Relaxed structures: NiPt

Films of NiPt with (11-20) faces were cut to different thicknesses. Each has the bulk's composition, and bare surfaces. Indices refer to the conventional cell of the ordered crystal (R-3m). On the cubic axes of the simpler crystal in which Ni and Pt aren't told apart, (11-20) is of the type {110}. The in-plane lattice was held at the bulk's, and all atoms relaxed.

The (11-20) surface of NiPt (R-3m), 5.3 Å film, spin-polarized, relaxed in LDA (VASP):
8
Lattice="4.4224 0.0028 0 -1.6076 4.3253 0 0 0 16.9991" pbc="T T F"
Pt -0.804 2.163 6.531
Ni 2.211 0.001 6.757
Pt 0 0 7.773
Ni 1.407 2.164 7.778
Ni 2.211 0.001 9.221
Pt -0.804 2.163 9.226
Ni 1.407 2.164 10.242
Pt 0 0 10.468

The (11-20) surface of NiPt (R-3m), 6.7 Å film, spin-polarized, relaxed in LDA (VASP):
10
Lattice="4.4224 0.0028 0 -1.6076 4.3253 0 0 0 18.3321" pbc="T T F"
Pt -0.804 2.163 6.569
Ni 2.211 0.001 6.757
Pt 0 0 7.769
Ni 1.407 2.164 7.819
Ni 2.211 0.001 9.166
Pt -0.804 2.163 9.166
Ni 1.407 2.164 10.513
Pt 0 0 10.563
Ni 2.211 0.001 11.575
Pt -0.804 2.163 11.763

The (11-20) surface of NiPt (R-3m), 8.0 Å film, spin-polarized, relaxed in LDA (VASP):
12
Lattice="4.4224 0.0028 0 -1.6076 4.3253 0 0 0 19.6651" pbc="T T F"
Pt -0.804 2.163 6.54
Ni 2.211 0.001 6.761
Pt 0 0 7.78
Ni 1.407 2.164 7.834
Ni 2.211 0.001 9.203
Pt -0.804 2.163 9.168
Pt 0 0 10.497
Ni 1.407 2.164 10.462
Ni 2.211 0.001 11.831
Pt -0.804 2.163 11.885
Ni 1.407 2.164 12.904
Pt 0 0 13.125

The (11-20) surface of NiPt (R-3m), 9.3 Å film, spin-polarized, relaxed in LDA (VASP):
14
Lattice="4.4224 0.0028 0 -1.6076 4.3253 0 0 0 20.9981" pbc="T T F"
Pt -0.804 2.163 6.568
Ni 2.211 0.001 6.766
Pt 0 0 7.77
Ni 1.407 2.164 7.842
Ni 2.211 0.001 9.215
Pt -0.804 2.163 9.185
Pt 0 0 10.499
Ni 1.407 2.164 10.499
Ni 2.211 0.001 11.783
Pt -0.804 2.163 11.813
Pt 0 0 13.228
Ni 1.407 2.164 13.156
Ni 2.211 0.001 14.232
Pt -0.804 2.163 14.43
